Relaxed structures: Ta4Ru2NiPdSn4

In Ta4Ru2NiPdSn4, every Ru atom was replaced by Fe or Os. Each began in the structure of Ta4Ru2NiPdSn4, and the atoms and the lattice relaxed within its symmetry.

Ta4Ru2NiPdSn4 (I-4), relaxed in HSEsol:
{"group": "I-4", "cell": {"a": 6.068, "c": 12.128}, "sites": [["Ni", "2a", 0, 0, 0], ["Pd", "2c", 0, 0.5, 0.25], ["Ru", "2b", 0, 0, 0.5], ["Ru", "2d", 0, 0.5, 0.75], ["Sn", "8g", 0.2423, 0.244, 0.1221], ["Ta", "8g", 0.2424, 0.7469, 0.6234]]}

Ta4Fe2NiPdSn4 (I-4), relaxed in PBEsol:
{"group": "I-4", "cell": {"a": 5.985, "c": 11.933}, "sites": [["Fe", "2b", 0, 0, 0.5], ["Fe", "2d", 0, 0.5, 0.75], ["Ni", "2a", 0, 0, 0], ["Pd", "2c", 0, 0.5, 0.25], ["Sn", "8g", 0.2446, 0.7478, 0.8774], ["Ta", "8g", 0.236, 0.7465, 0.6231]]}

Ta4Fe2NiPdSn4 (I-4), relaxed in r2SCAN:
{"group": "I-4", "cell": {"a": 6.015, "c": 11.992}, "sites": [["Fe", "2b", 0, 0, 0.5], ["Fe", "2d", 0, 0.5, 0.75], ["Ni", "2a", 0, 0, 0], ["Pd", "2c", 0, 0.5, 0.25], ["Sn", "8g", 0.2444, 0.7485, 0.8774], ["Ta", "8g", 0.2347, 0.7467, 0.6232]]}

Ta4Fe2NiPdSn4 (I-4), relaxed in r2SCAN+rVV10:
{"group": "I-4", "cell": {"a": 5.996, "c": 11.956}, "sites": [["Fe", "2b", 0, 0, 0.5], ["Fe", "2d", 0, 0.5, 0.75], ["Ni", "2a", 0, 0, 0], ["Pd", "2c", 0, 0.5, 0.25], ["Sn", "8g", 0.2445, 0.7485, 0.8774], ["Ta", "8g", 0.235, 0.7467, 0.6232]]}

Ta4Fe2NiPdSn4 (I-4), relaxed in HSEsol:
{"group": "I-4", "cell": {"a": 5.947, "c": 11.855}, "sites": [["Fe", "2b", 0, 0, 0.5], ["Fe", "2d", 0, 0.5, 0.75], ["Ni", "2a", 0, 0, 0], ["Pd", "2c", 0, 0.5, 0.25], ["Sn", "8g", 0.244, 0.7504, 0.8777], ["Ta", "8g", 0.2322, 0.7473, 0.6235]]}

Ta4Os2NiPdSn4 (I-4), relaxed in PBEsol:
{"group": "I-4", "cell": {"a": 6.125, "c": 12.237}, "sites": [["Ni", "2a", 0, 0, 0], ["Os", "2b", 0, 0, 0.5], ["Os", "2d", 0, 0.5, 0.75], ["Pd", "2c", 0, 0.5, 0.25], ["Sn", "8g", 0.2396, 0.244, 0.122], ["Ta", "8g", 0.2437, 0.7468, 0.6234]]}

Ta4Os2NiPdSn4 (I-4), relaxed in r2SCAN:
{"group": "I-4", "cell": {"a": 6.155, "c": 12.298}, "sites": [["Ni", "2a", 0, 0, 0], ["Os", "2b", 0, 0, 0.5], ["Os", "2d", 0, 0.5, 0.75], ["Pd", "2c", 0, 0.5, 0.25], ["Sn", "8g", 0.2395, 0.2438, 0.122], ["Ta", "8g", 0.2427, 0.747, 0.6234]]}

Ta4Os2NiPdSn4 (I-4), relaxed in r2SCAN+rVV10:
{"group": "I-4", "cell": {"a": 6.136, "c": 12.262}, "sites": [["Ni", "2a", 0, 0, 0], ["Os", "2b", 0, 0, 0.5], ["Os", "2d", 0, 0.5, 0.75], ["Pd", "2c", 0, 0.5, 0.25], ["Sn", "8g", 0.2396, 0.2439, 0.122], ["Ta", "8g", 0.2433, 0.7469, 0.6234]]}

Ta4Os2NiPdSn4 (I-4), relaxed in HSEsol:
{"group": "I-4", "cell": {"a": 6.096, "c": 12.181}, "sites": [["Ni", "2a", 0, 0, 0], ["Os", "2b", 0, 0, 0.5], ["Os", "2d", 0, 0.5, 0.75], ["Pd", "2c", 0, 0.5, 0.25], ["Sn", "8g", 0.2393, 0.2438, 0.1219], ["Ta", "8g", 0.2428, 0.7472, 0.6236]]}
